Relaxed structures: Ba3AlN3

One point defect at a time was put into Ba3AlN3: Al vacancy; Ba vacancy; Al interstitial. The perfect cell has 42 atoms. Its lattice was held, and the atoms relaxed.

Ba3AlN3 (P63/m), relaxed in r2SCAN+D4:
{"group": "P6_3/m", "cell": {"a": 8.107, "c": 5.628}, "sites": [["Al", "2c", "1/3", "2/3", 0.25], ["Ba", "6h", 0.0666, 0.3619, 0.75], ["N", "6h", 0.1199, 0.4281, 0.25]]}

A neutral Al vacancy in Ba3AlN3 (P63/m), 42-atom cell, spin-polarized, relaxed in r2SCAN:
{"group": "R3", "cell": {"a": 14.09, "c": 16.94}, "sites": [["Al", "3a", 0, 0, 0.2546], ["Al", "3a", 0, 0, 0.5822], ["Al", "9b", 0.0002, 0.6723, 0.083], ["Ba", "9b", 0.0714, 0.1921, 0.0879], ["Ba", "9b", 0.079, 0.2027, 0.7408], ["Ba", "9b", 0.0808, 0.1961, 0.421], ["Ba", "9b", 0.1894, 0.7785, 0.9201], ["Ba", "9b", 0.1905, 0.7805, 0.2507], ["Ba", "9b", 0.2004, 0.7637, 0.5795], ["N", "9b", 0.0601, 0.1498, 0.2539], ["N", "9b", 0.0624, 0.1498, 0.5822], ["N", "9b", 0.0708, 0.2007, 0.9145], ["N", "9b", 0.1451, 0.7439, 0.4181], ["N", "9b", 0.1505, 0.7553, 0.0884], ["N", "9b", 0.156, 0.7491, 0.742]]}

A neutral Al vacancy in Ba3AlN3 (P63/m), 42-atom cell, spin-polarized, relaxed in PBEsol:
{"group": "R3", "cell": {"a": 13.938, "c": 16.714}, "sites": [["Al", "3a", 0, 0, 0.2526], ["Al", "3a", 0, 0, 0.5834], ["Al", "9b", 0.0008, 0.6706, 0.0832], ["Ba", "9b", 0.0722, 0.1914, 0.084], ["Ba", "9b", 0.0779, 0.1986, 0.7454], ["Ba", "9b", 0.0787, 0.1934, 0.4203], ["Ba", "9b", 0.1885, 0.7807, 0.9182], ["Ba", "9b", 0.1907, 0.7827, 0.251], ["Ba", "9b", 0.1987, 0.7663, 0.5807], ["N", "9b", 0.0637, 0.1526, 0.2522], ["N", "9b", 0.0642, 0.1522, 0.5831], ["N", "9b", 0.0781, 0.1959, 0.9149], ["N", "9b", 0.1488, 0.7493, 0.4162], ["N", "9b", 0.1534, 0.7559, 0.0879], ["N", "9b", 0.1559, 0.7513, 0.7454]]}

A neutral Al vacancy in Ba3AlN3 (P63/m), 42-atom cell, spin-polarized, relaxed in r2SCAN+D4:
{"group": "R3", "cell": {"a": 14.042, "c": 16.883}, "sites": [["Al", "3a", 0, 0, 0.2547], ["Al", "3a", 0, 0, 0.5822], ["Al", "9b", 0.0002, 0.6721, 0.083], ["Ba", "9b", 0.0708, 0.1919, 0.0878], ["Ba", "9b", 0.0782, 0.2023, 0.7409], ["Ba", "9b", 0.0799, 0.1959, 0.421], ["Ba", "9b", 0.189, 0.7785, 0.92], ["Ba", "9b", 0.1905, 0.7811, 0.2507], ["Ba", "9b", 0.1999, 0.764, 0.5795], ["N", "9b", 0.0602, 0.1502, 0.2539], ["N", "9b", 0.0628, 0.1502, 0.5821], ["N", "9b", 0.0708, 0.2006, 0.9146], ["N", "9b", 0.1457, 0.7442, 0.418], ["N", "9b", 0.151, 0.7554, 0.0883], ["N", "9b", 0.1562, 0.7493, 0.7422]]}

A neutral Ba vacancy in Ba3AlN3 (P63/m), 42-atom cell, spin-polarized, relaxed in r2SCAN:
41
Lattice="4.0674 7.0449 5.6466 -8.1347 0 5.6466 4.0674 -7.0449 5.6466" pbc="T T T"
N -0.725 -2.964 4.213
Ba -2.693 -0.45 4.226
N -2.204 2.208 4.224
Ba 0.998 2.451 4.334
Ba 1.783 -1.944 4.352
Ba -0.951 -2.59 7.014
Al -4.087 -2.386 7.038
N 2.25 -2.381 7.048
N -2.984 -0.909 7.009
Ba -5.508 0.468 7.002
Ba -1.757 2.12 7.012
Ba 2.343 -5.048 7.084
N 4.904 -4.098 7.072
Al 4.061 -2.465 7.075
N -5.92 -2.205 7.05
N 0.631 3.119 7.057
Ba 3.064 4.396 7.081
Al -0.104 4.787 7.063
N 1.024 6.24 7.092
N -5.069 0.835 9.575
Ba 1.771 -1.94 9.718
Ba -2.72 -0.472 9.82
Al -4.03 2.319 9.828
Ba 0.957 2.445 9.768
N -1.051 -6.106 9.888
Al 0.034 -4.618 9.873
Ba -3.143 -4.447 9.899
N -0.725 -2.936 9.862
Ba 5.351 -0.429 9.945
N -2.191 2.147 9.881
N 5.95 2.189 9.883
Al 4.116 2.41 9.947
N -4.791 3.995 9.924
Ba -2.318 4.936 9.928
N 3.067 0.927 10.198
Ba -0.829 -2.546 12.716
N 2.116 -2.102 12.714
N -2.889 -1.034 12.712
Ba -1.818 2.096 12.728
N 0.725 2.97 12.703
Ba 2.558 0.549 12.77

A neutral Ba vacancy in Ba3AlN3 (P63/m), 42-atom cell, spin-polarized, relaxed in PBEsol:
41
Lattice="4.0236 6.9691 5.5713 -8.0472 0 5.5713 4.0236 -6.9691 5.5713" pbc="T T T"
N -0.731 -2.909 4.167
Ba -2.652 -0.444 4.17
N -2.145 2.193 4.186
Ba 1.768 -1.916 4.297
Ba 0.963 2.433 4.273
Ba -0.942 -2.544 6.93
Al -4.063 -2.365 6.947
N -2.964 -0.875 6.909
Ba -5.466 0.465 6.905
Ba -1.754 2.095 6.933
Ba 2.327 -4.985 6.977
N 4.841 -4.089 6.963
N 2.212 -2.381 6.959
Al 4.054 -2.393 6.978
N -5.905 -2.193 6.958
N 0.643 3.054 6.97
Ba 3.057 4.365 6.988
Al -0.086 4.731 6.967
N 1.042 6.191 7.002
N -5.043 0.807 9.445
Ba 1.758 -1.905 9.586
Ba 0.945 2.429 9.646
N -1.041 -6.064 9.748
Al 0.04 -4.564 9.73
N -0.728 -2.883 9.69
N 5.914 2.175 9.737
Al -4.003 2.296 9.703
Ba -3.117 -4.399 9.763
Ba -2.694 -0.472 9.753
Ba 5.313 -0.433 9.753
N -2.155 2.134 9.755
Al 4.073 2.386 9.821
N -4.765 3.976 9.82
Ba -2.305 4.892 9.794
N 3.021 0.895 10.061
Ba -0.845 -2.567 12.545
N 2.089 -2.082 12.546
N -2.791 -0.989 12.542
N 0.724 2.916 12.531
Ba 2.531 0.54 12.598
Ba -1.808 2.021 12.556

A neutral Ba vacancy in Ba3AlN3 (P63/m), 42-atom cell, spin-polarized, relaxed in r2SCAN+D4:
41
Lattice="4.0536 7.0211 5.6278 -8.1072 0 5.6278 4.0536 -7.0211 5.6278" pbc="T T T"
N -0.718 -2.952 4.201
Ba -2.679 -0.449 4.212
N -2.189 2.209 4.212
Ba 1.78 -1.928 4.337
Ba 0.985 2.442 4.323
N 4.883 -4.083 7.05
Ba -0.938 -2.579 6.99
Al -4.077 -2.382 7.013
N 2.231 -2.367 7.025
N -5.91 -2.203 7.025
N -2.977 -0.905 6.986
Ba -5.5 0.468 6.978
Ba -1.758 2.1 6.99
N 0.626 3.096 7.035
Al -0.104 4.765 7.041
Ba 2.332 -5.036 7.061
Al 4.041 -2.45 7.051
Ba 3.064 4.377 7.059
N 1.025 6.214 7.071
N -5.055 0.83 9.547
Ba 1.77 -1.917 9.685
Ba 0.951 2.433 9.733
Al 0.035 -4.595 9.841
N -0.722 -2.913 9.83
Ba -2.705 -0.476 9.785
N -2.178 2.142 9.847
N 5.942 2.18 9.85
Al -4.017 2.313 9.797
N -1.047 -6.082 9.855
Ba -3.141 -4.431 9.864
Ba 5.347 -0.435 9.915
Al 4.108 2.399 9.912
N -4.774 3.991 9.889
Ba -2.308 4.931 9.894
N 3.061 0.915 10.159
Ba -0.823 -2.535 12.673
N 2.103 -2.099 12.673
N -2.88 -1.021 12.668
Ba 2.544 0.549 12.727
Ba -1.817 2.073 12.683
N 0.72 2.951 12.657

A neutral Al interstitial in Ba3AlN3 (P63/m), 42-atom cell, spin-polarized, relaxed in r2SCAN:
43
Lattice="4.0674 7.0449 5.6466 -8.1347 0 5.6466 4.0674 -7.0449 5.6466" pbc="T T T"
Ba -2.83 -0.555 4.12
Ba 0.841 2.384 4.21
Ba 1.598 -2.006 4.333
N 3.146 1.022 4.415
Ba -1.578 1.585 6.677
N 0.832 2.937 6.881
Ba -0.984 -2.581 6.984
Ba 2.424 -4.943 7.064
Al -4.135 -2.307 7.082
N 2.36 -2.189 7.091
Al 4.19 -2.249 7.133
N -3.009 -0.86 7.091
Ba 2.644 0.506 7.069
N -1.93 4.515 7.128
Al -0.071 4.503 7.08
N 0.835 6.084 7.078
N 5.035 -3.882 7.21
Ba 3.041 4.465 7.196
N -5.937 -2.01 7.293
Ba -5.257 0.707 7.393
Al -2.217 3.887 8.829
N -2.077 2.077 9.361
N -3.982 4.166 9.584
N 1.76 -4.861 9.746
Al -0.052 -4.614 9.829
N -0.772 -2.907 9.814
Ba 1.781 -2.103 9.804
N 3.149 3.938 9.793
N -1.191 -6.048 9.902
Ba -3.177 -4.313 9.938
Ba -2.518 -0.505 9.889
N 5.803 2.195 9.901
Al 3.964 2.306 9.932
Al -3.846 2.37 9.865
Ba 0.804 2.467 9.948
Ba 5.39 -0.422 9.983
N 2.965 0.764 10.049
Ba -2.782 6.105 10.807
Ba -0.853 -2.425 12.658
N -2.931 -0.702 12.736
N 0.621 3.023 12.737
Ba 2.541 0.305 12.788
Ba -1.864 2.182 12.844

A neutral Al interstitial in Ba3AlN3 (P63/m), 42-atom cell, spin-polarized, relaxed in PBEsol:
43
Lattice="4.0236 6.9691 5.5713 -8.0472 0 5.5713 4.0236 -6.9691 5.5713" pbc="T T T"
Ba -2.806 -0.579 4.07
Ba 0.83 2.384 4.149
Ba 1.599 -1.979 4.264
N 3.064 0.98 4.363
Ba -1.557 1.593 6.615
N 0.842 2.857 6.828
Ba -0.973 -2.566 6.908
Al -4.089 -2.258 6.95
Ba 2.393 -4.9 6.968
N 2.277 -2.187 6.999
Al 4.116 -2.245 7.033
N -2.94 -0.819 6.973
Ba 2.607 0.489 7.004
N -1.931 4.437 7.002
Al -0.064 4.44 6.999
N 0.865 6.018 6.957
N 4.965 -3.887 7.097
Ba 3.01 4.393 7.073
N -5.893 -1.935 7.194
Ba -5.169 0.707 7.277
Al -2.161 3.888 8.769
N -2.056 2.047 9.264
N -3.98 4.143 9.494
N 1.773 -4.818 9.617
Al -0.045 -4.579 9.699
N -0.783 -2.875 9.688
Ba 1.75 -2.074 9.704
N 5.795 2.201 9.742
N 3.121 3.94 9.668
N -1.191 -6.012 9.761
Ba -3.15 -4.268 9.784
Ba -2.478 -0.509 9.783
Ba 5.356 -0.402 9.818
Al -3.833 2.338 9.752
Al 3.946 2.305 9.789
Ba 0.792 2.414 9.82
N 2.964 0.749 9.903
Ba -2.802 6.087 10.671
Ba -0.84 -2.408 12.505
N -2.922 -0.691 12.576
Ba 2.517 0.291 12.603
Ba -1.833 2.172 12.628
N 0.633 2.995 12.554

A neutral Al interstitial in Ba3AlN3 (P63/m), 42-atom cell, spin-polarized, relaxed in r2SCAN+D4:
43
Lattice="4.0536 7.0211 5.6278 -8.1072 0 5.6278 4.0536 -7.0211 5.6278" pbc="T T T"
Ba -2.812 -0.558 4.108
Ba 0.825 2.375 4.19
Ba 1.6 -1.988 4.314
N 3.126 1.008 4.399
Ba -1.571 1.576 6.661
N 0.83 2.928 6.86
Ba 2.408 -4.936 7.042
Ba -0.963 -2.571 6.962
Ba 2.624 0.509 7.049
Al -4.119 -2.306 7.052
N 2.342 -2.185 7.068
Al 4.171 -2.243 7.107
N -2.994 -0.86 7.068
N -1.929 4.506 7.108
Al -0.071 4.494 7.06
N 0.836 6.073 7.053
N 5.019 -3.873 7.18
Ba 3.039 4.45 7.165
N -5.921 -2.007 7.258
Ba -5.238 0.71 7.362
Al -2.213 3.878 8.809
N -2.071 2.07 9.34
N -3.981 4.154 9.559
N 1.762 -4.843 9.72
Al -0.048 -4.596 9.8
N -0.768 -2.891 9.783
Ba 1.78 -2.084 9.778
Al -3.842 2.358 9.837
N 3.144 3.928 9.759
N -1.186 -6.029 9.871
Ba -3.176 -4.298 9.903
Ba -2.504 -0.51 9.855
Ba 5.381 -0.43 9.948
N 5.798 2.183 9.868
Al 3.959 2.297 9.897
Ba 0.803 2.454 9.913
N 2.959 0.757 10.013
Ba -2.782 6.094 10.77
Ba -0.848 -2.413 12.615
N -2.924 -0.696 12.694
Ba 2.525 0.315 12.748
N 0.623 3.001 12.689
Ba -1.862 2.165 12.791
